Relaxed structures: Sr4As2O

In Sr4As2O, one As atom in 10 was replaced by Ge, Sb or Te. All runs used one cell of 35 atoms, in which the atoms and the lattice relaxed.

Ge substituting for As in Sr4As2O (I4/mmm), 1 in 10, spin-polarized, relaxed in r2SCAN (VASP):
{"group": "I4", "cell": {"a": 10.897, "c": 16.325}, "sites": [["As", "2a", 0, 0, 0.8312], ["As", "8c", 0.097, 0.2973, 0.0637], ["As", "8c", 0.0999, 0.3006, 0.3358], ["Ge", "2a", 0, 0, 0.5645], ["O", "2a", 0, 0, 0.2103], ["O", "8c", 0.1005, 0.3007, 0.7042], ["Sr", "2a", 0, 0, 0.0216], ["Sr", "2a", 0, 0, 0.3712], ["Sr", "4b", 0, 0.5, 0.1998], ["Sr", "8c", 0.0991, 0.8005, 0.2003], ["Sr", "8c", 0.1012, 0.3018, 0.8714], ["Sr", "8c", 0.1014, 0.797, 0.6995], ["Sr", "8c", 0.1027, 0.3026, 0.5257]]}

Ge substituting for As in Sr4As2O (I4/mmm), 1 in 10, spin-polarized, relaxed in PBEsol (VASP):
{"group": "I4", "cell": {"a": 10.792, "c": 16.217}, "sites": [["As", "2a", 0, 0, 0.4323], ["As", "8c", 0.0975, 0.2982, 0.6636], ["As", "8c", 0.0999, 0.3004, 0.9351], ["Ge", "2a", 0, 0, 0.1645], ["O", "2a", 0, 0, 0.8098], ["O", "8c", 0.1004, 0.3006, 0.307], ["Sr", "2a", 0, 0, 0.6219], ["Sr", "2a", 0, 0, 0.9705], ["Sr", "4b", 0, 0.5, 0.2995], ["Sr", "8c", 0.0996, 0.8003, 0.7999], ["Sr", "8c", 0.101, 0.7978, 0.2998], ["Sr", "8c", 0.101, 0.3016, 0.4707], ["Sr", "8c", 0.1018, 0.3013, 0.1244]]}

Sb substituting for As in Sr4As2O (I4/mmm), 1 in 10, relaxed in r2SCAN (VASP):
{"group": "I4", "cell": {"a": 10.879, "c": 16.522}, "sites": [["As", "2a", 0, 0, 0.8361], ["As", "8c", 0.0989, 0.2993, 0.3349], ["As", "8c", 0.0989, 0.3005, 0.0638], ["O", "2a", 0, 0, 0.2038], ["O", "8c", 0.1005, 0.3004, 0.709], ["Sb", "2a", 0, 0, 0.5602], ["Sr", "2a", 0, 0, 0.0235], ["Sr", "2a", 0, 0, 0.3639], ["Sr", "4b", 0, 0.5, 0.2011], ["Sr", "8c", 0.1001, 0.7995, 0.1981], ["Sr", "8c", 0.1004, 0.3045, 0.5225], ["Sr", "8c", 0.1008, 0.7976, 0.703], ["Sr", "8c", 0.1031, 0.301, 0.8712]]}

Sb substituting for As in Sr4As2O (I4/mmm), 1 in 10, relaxed in PBEsol (VASP):
{"group": "I4", "cell": {"a": 10.778, "c": 16.397}, "sites": [["As", "2a", 0, 0, 0.4358], ["As", "8c", 0.0987, 0.2989, 0.9345], ["As", "8c", 0.0992, 0.3008, 0.6637], ["O", "2a", 0, 0, 0.8048], ["O", "8c", 0.1004, 0.3003, 0.3116], ["Sb", "2a", 0, 0, 0.1602], ["Sr", "2a", 0, 0, 0.6228], ["Sr", "2a", 0, 0, 0.9635], ["Sr", "4b", 0, 0.5, 0.3011], ["Sr", "8c", 0.1001, 0.7994, 0.7979], ["Sr", "8c", 0.1002, 0.3046, 0.1213], ["Sr", "8c", 0.1008, 0.7977, 0.303], ["Sr", "8c", 0.1033, 0.3009, 0.4707]]}

Te substituting for As in Sr4As2O (I4/mmm), 1 in 10, spin-polarized, relaxed in r2SCAN (VASP):
{"group": "I4", "cell": {"a": 10.891, "c": 16.423}, "sites": [["As", "2a", 0, 0, 0.433], ["As", "8c", 0.0992, 0.2995, 0.9363], ["As", "8c", 0.1006, 0.2993, 0.665], ["O", "2a", 0, 0, 0.8055], ["O", "8c", 0.0997, 0.2996, 0.2942], ["Sr", "2a", 0, 0, 0.6221], ["Sr", "2a", 0, 0, 0.9633], ["Sr", "4b", 0, 0.5, 0.3025], ["Sr", "8c", 0.0987, 0.7992, 0.7982], ["Sr", "8c", 0.1024, 0.7953, 0.3044], ["Sr", "8c", 0.1029, 0.3114, 0.1278], ["Sr", "8c", 0.1051, 0.3022, 0.4768], ["Te", "2a", 0, 0, 0.1607]]}

Te substituting for As in Sr4As2O (I4/mmm), 1 in 10, spin-polarized, relaxed in PBEsol (VASP):
{"group": "I4", "cell": {"a": 10.791, "c": 16.298}, "sites": [["As", "2a", 0, 0, 0.833], ["As", "8c", 0.0994, 0.3, 0.3364], ["As", "8c", 0.1004, 0.2987, 0.0654], ["O", "2a", 0, 0, 0.2066], ["O", "8c", 0.0994, 0.2994, 0.6912], ["Sr", "2a", 0, 0, 0.0223], ["Sr", "2a", 0, 0, 0.3637], ["Sr", "4b", 0, 0.5, 0.2023], ["Sr", "8c", 0.0986, 0.7991, 0.1985], ["Sr", "8c", 0.1025, 0.7955, 0.7043], ["Sr", "8c", 0.1029, 0.3107, 0.5286], ["Sr", "8c", 0.1047, 0.3024, 0.878], ["Te", "2a", 0, 0, 0.5608]]}
